Relaxed structures: TiVPtSe6

Sheets with different numbers of layers were taken from layered TiVPtSe6, stacked as in the bulk. Each sheet stands free in vacuum, and its atoms and in-plane lattice relaxed.

TiVPtSe6 (Cm), spin-polarized, relaxed in rVV10:
{"group": "Cm", "cell": {"a": 13.6, "b": 3.609, "c": 8.481, "beta": 106.5}, "sites": [["Pt", "2a", 0.1716, 0.5, 0.3484], ["Se", "2a", 0.0321, 0.5, 0.8025], ["Se", "2a", 0.1367, 0, 0.5425], ["Se", "2a", 0.1865, 0, 0.1452], ["Se", "2a", 0.3037, 0.5, 0.8698], ["Se", "2a", 0.3696, 0.5, 0.4703], ["Se", "2a", 0.4811, 0, 0.19], ["Ti", "2a", 0.3282, 0, 0.6547], ["V", "2a", 0.4906, 0.5, 0.9766]]}

A sheet of TiVPtSe6 (Cm), 1 layer, spin-polarized, relaxed in rVV10:
9
Lattice="3.5869 0 0 -1.7934 9.1391 0 0 0 16.2179" pbc="T T F"
Se 0 4.107 6.449
Se 1.793 7.108 6.544
Se 1.793 1.007 6.737
Pt 1.793 3.189 8.06
Ti 0 5.953 8.117
V 1.793 8.927 8.163
Se 0 2.068 9.457
Se 1.793 5.166 9.743
Se 0 8.171 9.717

A sheet of TiVPtSe6 (Cm), 1 layer, spin-polarized, relaxed in r2SCAN+D3(BJ):
9
Lattice="3.5356 0 0 -1.7678 9.0323 0 0 0 16.2179" pbc="T T F"
Se 0 4.026 6.49
Se 1.768 7.017 6.574
Se 1.768 1.006 6.754
Pt 1.768 3.138 8.061
Ti 0 5.897 8.095
V 1.768 8.859 8.177
Se 0 2.071 9.446
Se 1.768 5.088 9.696
Se 0 8.059 9.693

A sheet of TiVPtSe6 (Cm), 2 layers, spin-polarized, relaxed in rVV10:
18
Lattice="3.5948 0 0 -1.7974 9.177 0 0 0 22.1999" pbc="T T F"
Se 0 4.105 6.421
Se 1.797 7.126 6.507
Se 1.797 1.003 6.695
Pt 1.797 3.181 8.028
Ti 0 5.968 8.078
V 1.797 8.962 8.121
Se 0 2.067 9.43
Se 1.797 5.167 9.695
Se 0 8.193 9.652
Se 1.797 7.337 12.495
Se 1.797 1.181 12.558
Se 0 4.229 12.766
Ti 0 0.039 14.135
Pt 0 6.414 14.091
V 1.797 3.01 14.169
Se 1.797 5.286 15.485
Se 0 2.247 15.728
Se 0 8.408 15.755

A sheet of TiVPtSe6 (Cm), 2 layers, spin-polarized, relaxed in r2SCAN+D3(BJ):
18
Lattice="3.5388 0 0 -1.7694 9.0472 0 0 0 22.1999" pbc="T T F"
Se 0 4.02 6.463
Se 1.769 7.019 6.542
Se 1.769 0.997 6.718
Pt 1.769 3.126 8.03
Ti 0 5.898 8.065
V 1.769 8.868 8.144
Se 0 2.064 9.418
Se 0 8.063 9.642
Se 1.769 5.078 9.655
Se 1.769 7.201 12.529
Se 1.769 1.151 12.581
Se 0 4.181 12.778
Ti 0 0.049 14.11
Pt 0 6.312 14.088
V 1.769 3 14.173
Se 1.769 5.237 15.469
Se 0 2.198 15.698
Se 0 8.273 15.708
